Cubic LiScIrSb from first principles

The starting structure is a calculated one from the Open Quantum Materials Database.

How was it computed?
The geometry is from r2SCAN (VASP, 520 eV cutoff) under symmetry constraints. Single-point runs followed with the hybrid HSE06 (VASP).

Computing times, on virtual CPUs of a shared Intel Xeon server
Method | k-points | One run
r2SCAN (VASP) | 9×9×9 | 74 s on 1 CPU
MS2 (VASP) | 9×9×9 | 66 s on 1 CPU
HSE06 (VASP) | 8×8×8 | 10 min on 4 CPUs
HSEsol (VASP) | 5×5×5 | 9.1 min on 2 CPUs
RPA@r2SCAN (VASP) | n/a | 36 min on 8 CPUs
One run is the wall time to compute the 4-atom cell from scratch, at fixed geometry with those k-points, plus any analysis of its bands, orbitals and charges, which differs between methods. HSE06 (VASP) takes its exact exchange from every second k-point along each axis. The RPA's time for a cell covers about twenty starts of its program, on the primitive cell and several k-meshes, which count as one run.

Spin-orbit coupling is left out of the gap, though the crystal holds Ir and Sb. A mobility here is the drift mobility that phonons alone allow, with no impurities, defects or alloy disorder; a Hall mobility can be 0.6 to 2 times that. It is from the Boltzmann equation at the r2SCAN geometry, with bands fitted to a separate HSE06 run and spin–orbit coupling added. The phonons and couplings are PBEsol's, as the program for them takes no meta-GGA. The phonons are adjusted to match the speeds of sound and zone-centre vibrations of r2SCAN (VASP), and PBEsol's permittivity is lowered by a rule tuned to measured ones. In tests with r2SCAN the mobility was 0.7 to 1.2 times the highest measured one for the purest crystals (Si, Ge, GaAs and InP). Across 33 crystals this ratio was typically 1.3, as it was with PBEsol, and between 0.8 and 5 in four cases out of five. A change of under about 10% can be numerical. For holes, two kinds of valley lie so close in energy that HSE06's usual error could change the mobility greatly.

Where are the atoms?
The crystal is cubic, F-43m (No. 216), with a = 6.421 Å. Its sites are Li 4a (0, 0, 0); Sc 4c (1/4, 1/4, 1/4); Sb 4d (1/4, 1/4, 3/4); Ir 4b (0, 0, 1/2).

What is known of its stability?
At 0 K, r2SCAN finds no imaginary vibration at the zone centre. The RPA's numerical error is about 5 meV per atom in a crystal with a clear gap and 15 in one without, or at times three times that, so it doesn't resolve smaller differences. In RPA@r2SCAN (VASP), at the r2SCAN geometry, this crystal's formation energy from the elements is −0.838 eV/atom.

What does the calculation predict?
Property | Method and value
Band gap (eV) | r2SCAN gives 1.11, HSE06 gives 1.39
Formation energy (eV/atom) | r2SCAN gives −0.911
Volume per atom (Å³) | r2SCAN gives 16.55
Electron mobility at 300 K (mean over directions), in cm²/(V s) | r2SCAN gives 25

In r2SCAN the gap is indirect; the valence edge is mainly Sc d; the conduction edge is mainly Sb s, Ir s and Sc s. All-electron LDA in the program FLEUR disagrees on the band gap, giving 0.65 eV. vdW-DF3-opt1 typically makes a semiconductor's gap 1.2 eV too narrow. VdW-DF3-opt1 in the program Quantum ESPRESSO disagrees on the band gap, giving 0.72 eV.